Crystal record: Sb2IrAlO6 (Pmm2)

Sb2IrAlO6 was modelled from Bi2RuFeO6 (Pmm2; itself made from BiFeO3 by substitution) by replacing Bi by Sb, then replacing Ru by Ti, then replacing Fe by Al, then replacing Ti by Ir.

How was it computed?
VASP relaxed the cell in rev-vdW-DF2, with PBE PAW potentials (O, Al, Sb, Ir), a 520 eV cutoff, Gaussian smearing of 0.1 eV.

Computing times, on virtual CPUs of a shared server
Method | k-points | One run
rev-vdW-DF2 (VASP) | 8×4×7 | 2.4 min on 2 CPUs
revTPSS (VASP) | 8×4×7 | 2.7 min on 4 CPUs
One run is the wall time to compute the 10-atom cell from scratch, at fixed geometry with those k-points, plus any analysis of its bands, orbitals and charges, which differs between methods.

A machine-learned potential finds that this structure, once disturbed, distorts and gains at least 149 meV per atom.

Where are the atoms?
The crystal is orthorhombic (Pmm2). Its primitive cell in extended XYZ format, in Å:
10
Lattice="3.849 0 0 0 7.5652 0 0 0 4.1441" pbc="T T T"
O 0 0 0.302
O 0 1.992 2.726
O 1.925 0 2.788
O 0 3.783 0.495
O 0 5.573 2.726
O 1.925 3.783 2.733
Al 0 3.783 2.281
Ir 0 0 2.38
Sb 1.925 1.964 4.043
Sb 1.925 5.602 4.043

Al has 6 O at 1.79 to 2.36 Å; Sb has 4 O at 2.24 to 2.33 Å; Ir has 6 O at 1.97 to 2.08 Å.

What does the calculation predict?
Formation energy (eV/atom): rev-vdW-DF2 gives −1.434
Volume per atom (Å³): rev-vdW-DF2 gives 12.07

It has no band gap in rev-vdW-DF2.